Sr3Zn11 (Immm)

The starting structure is a calculated one from the Alexandria database (agm005532792).

Our DFT code relaxed the cell in PBEsol, with our DFT code's soft PAW datasets, plane waves to 420 eV, Gaussian smearing of 0.1 eV. A copy was also relaxed with the machine-learned potential MACE-MPA-0, r2SCAN (our DFT code) and the hybrid HISS (our DFT code).

Computing times, on virtual CPUs of a shared AMD EPYC server
Method | k-points | One run
PBEsol (our DFT code) | 8×8×8 | 83 s on 6 CPUs
MS-PBEl (VASP) | 8×8×8 | not given
r2SCAN (our DFT code) | 8×8×8 | 73 s on 4 CPUs
HISS (our DFT code) | 8×8×8 | 2.2 min on 16 CPUs
HSE06 (our DFT code) | 8×8×8 | 2.1 min on 16 CPUs
MACE-MPA-0 | n/a | under 1 s on 1 CPU
One run is the wall time to compute the 14-atom cell from scratch, at fixed geometry with those k-points, plus any analysis of its bands, orbitals and charges, which differs between methods.

HISS tends to make a metal's bands too wide and its moments too large, so a GGA is often nearer to measurement. HISS is a doubly range-separated hybrid on PBE, with exact exchange only at middle range. The density of states is a broadened average over interpolated bands, and can be 20% or more from the value at the Fermi level itself. The k-mesh alone can make changes of about 3% in the density of states, so its trend here is hardly resolved.

Formation energy (eV/atom): PBEsol gives −0.189, MACE-MPA-0 gives −0.208, r2SCAN gives −0.211
Bulk modulus (GPa): MACE-MPA-0 gives 43, r2SCAN gives 53
Density of states within 0.4 eV of E_F (states/eV per atom): PBEsol gives 0.41, r2SCAN gives 0.38, HISS gives 0.32
Shear modulus (GPa): MACE-MPA-0 gives 17, r2SCAN gives 26

At 0 K, PBEsol finds no imaginary vibration at the zone centre.

Orthorhombic, Immm (No. 71), with a = 4.431 Å, b = 9.116 Å, c = 13.276 Å
Zn 2d (0, 1/2, 0), 4h (0, 0.189, 1/2), 8l (0, 0.287, 0.1296), 8l (0, 0.353, 0.3374)
Sr 2a (0, 0, 0), 4i (0, 0, 0.2970)